Relaxed structures: Cs2RbTl3I6

Biaxial strain was applied to Cs2RbTl3I6 in the (001) plane. Positive strain is tensile. Indices refer to the conventional cell of the ordered crystal (C2/m). On the hexagonal axes of the simpler crystal in which Rb and Cs aren't told apart, (001) is of the type {0001}. The atoms and the rest of the lattice relaxed, so that the only stress is the imposed one.

Cs2RbTl3I6 (C2/m), -1.2% biaxial strain in the (001) plane, relaxed in HSE06 (VASP):
{"group": "C2/m", "cell": {"a": 8.96, "b": 15.51, "c": 9.177, "beta": 109.0}, "sites": [["Cs", "4g", 0, 0.3337, 0], ["I", "4i", 0.2336, 0, 0.7286], ["I", "8j", 0.2486, 0.338, 0.7313], ["Rb", "2a", 0, 0, 0], ["Tl", "2d", 0, 0.5, 0.5], ["Tl", "4h", 0, 0.1671, 0.5]]}

Cs2RbTl3I6 (C2/m), -1.2% biaxial strain in the (001) plane, relaxed in PBEsol (VASP):
{"group": "C2/m", "cell": {"a": 8.711, "b": 15.076, "c": 8.965, "beta": 108.9}, "sites": [["Cs", "4g", 0, 0.3343, 0], ["I", "4i", 0.2322, 0, 0.7238], ["I", "8j", 0.2475, 0.3377, 0.7284], ["Rb", "2a", 0, 0, 0], ["Tl", "2d", 0, 0.5, 0.5], ["Tl", "4h", 0, 0.1688, 0.5]]}

Cs2RbTl3I6 (C2/m), -1.2% biaxial strain in the (001) plane, relaxed in r2SCAN (VASP):
{"group": "C2/m", "cell": {"a": 8.904, "b": 15.405, "c": 9.133, "beta": 108.95}, "sites": [["Cs", "4g", 0, 0.3342, 0], ["I", "4i", 0.2319, 0, 0.7261], ["I", "8j", 0.2486, 0.3383, 0.7302], ["Rb", "2a", 0, 0, 0], ["Tl", "2d", 0, 0.5, 0.5], ["Tl", "4h", 0, 0.1684, 0.5]]}

Cs2RbTl3I6 (C2/m), -2.4% biaxial strain in the (001) plane, relaxed in HSE06 (VASP):
{"group": "C2/m", "cell": {"a": 8.851, "b": 15.321, "c": 9.282, "beta": 108.55}, "sites": [["Cs", "4g", 0, 0.3338, 0], ["I", "4i", 0.2336, 0, 0.7288], ["I", "8j", 0.2488, 0.338, 0.732], ["Rb", "2a", 0, 0, 0], ["Tl", "2d", 0, 0.5, 0.5], ["Tl", "4h", 0, 0.1675, 0.5]]}

Cs2RbTl3I6 (C2/m), -2.4% biaxial strain in the (001) plane, relaxed in PBEsol (VASP):
{"group": "C2/m", "cell": {"a": 8.605, "b": 14.893, "c": 9.08, "beta": 108.42}, "sites": [["Cs", "4g", 0, 0.3345, 0], ["I", "4i", 0.2323, 0, 0.7242], ["I", "8j", 0.2479, 0.3377, 0.7292], ["Rb", "2a", 0, 0, 0], ["Tl", "2d", 0, 0.5, 0.5], ["Tl", "4h", 0, 0.1691, 0.5]]}

Cs2RbTl3I6 (C2/m), -2.4% biaxial strain in the (001) plane, relaxed in r2SCAN (VASP):
{"group": "C2/m", "cell": {"a": 8.796, "b": 15.218, "c": 9.248, "beta": 108.47}, "sites": [["Cs", "4g", 0, 0.3344, 0], ["I", "4i", 0.2319, 0, 0.7262], ["I", "8j", 0.249, 0.3382, 0.731], ["Rb", "2a", 0, 0, 0], ["Tl", "2d", 0, 0.5, 0.5], ["Tl", "4h", 0, 0.1688, 0.5]]}

Cs2RbTl3I6 (C2/m), -3.6% biaxial strain in the (001) plane, relaxed in HSE06 (VASP):
{"group": "C2/m", "cell": {"a": 8.742, "b": 15.133, "c": 9.384, "beta": 108.1}, "sites": [["Cs", "4g", 0, 0.334, 0], ["I", "4i", 0.2337, 0, 0.7289], ["I", "8j", 0.2491, 0.338, 0.7326], ["Rb", "2a", 0, 0, 0], ["Tl", "2d", 0, 0.5, 0.5], ["Tl", "4h", 0, 0.1679, 0.5]]}

Cs2RbTl3I6 (C2/m), -3.6% biaxial strain in the (001) plane, relaxed in PBEsol (VASP):
{"group": "C2/m", "cell": {"a": 8.499, "b": 14.71, "c": 9.193, "beta": 107.96}, "sites": [["Cs", "4g", 0, 0.3346, 0], ["I", "4i", 0.2323, 0, 0.7246], ["I", "8j", 0.2483, 0.3377, 0.7301], ["Rb", "2a", 0, 0, 0], ["Tl", "2d", 0, 0.5, 0.5], ["Tl", "4h", 0, 0.1694, 0.5]]}

Cs2RbTl3I6 (C2/m), -3.6% biaxial strain in the (001) plane, relaxed in r2SCAN (VASP):
{"group": "C2/m", "cell": {"a": 8.687, "b": 15.031, "c": 9.361, "beta": 108.02}, "sites": [["Cs", "4g", 0, 0.3346, 0], ["I", "4i", 0.232, 0, 0.7264], ["I", "8j", 0.2493, 0.3382, 0.7317], ["Rb", "2a", 0, 0, 0], ["Tl", "2d", 0, 0.5, 0.5], ["Tl", "4h", 0, 0.1692, 0.5]]}

Cs2RbTl3I6 (C2/m), -3.6% biaxial strain in the (001) plane, other dimensions held, relaxed in HSE06 (VASP):
{"group": "C2/m", "cell": {"a": 8.742, "b": 15.133, "c": 9.033, "beta": 108.83}, "sites": [["Cs", "4g", 0, 0.3344, 0], ["I", "4i", 0.2326, 0, 0.7275], ["I", "8j", 0.2492, 0.338, 0.7322], ["Rb", "2a", 0, 0, 0], ["Tl", "2d", 0, 0.5, 0.5], ["Tl", "4h", 0, 0.169, 0.5]]}

Cs2RbTl3I6 (C2/m), -3.6% biaxial strain in the (001) plane, other dimensions held, relaxed in PBEsol (VASP):
{"group": "C2/m", "cell": {"a": 8.499, "b": 14.71, "c": 8.813, "beta": 108.75}, "sites": [["Cs", "4g", 0, 0.3354, 0], ["I", "4i", 0.2305, 0, 0.7227], ["I", "8j", 0.2489, 0.338, 0.7302], ["Rb", "2a", 0, 0, 0], ["Tl", "2d", 0, 0.5, 0.5], ["Tl", "4h", 0, 0.1707, 0.5]]}

Cs2RbTl3I6 (C2/m), -3.6% biaxial strain in the (001) plane, other dimensions held, relaxed in r2SCAN (VASP):
{"group": "C2/m", "cell": {"a": 8.687, "b": 15.031, "c": 8.979, "beta": 108.8}, "sites": [["Cs", "4g", 0, 0.3352, 0], ["I", "4i", 0.2304, 0, 0.7248], ["I", "8j", 0.2498, 0.3385, 0.7316], ["Rb", "2a", 0, 0, 0], ["Tl", "2d", 0, 0.5, 0.5], ["Tl", "4h", 0, 0.1704, 0.5]]}
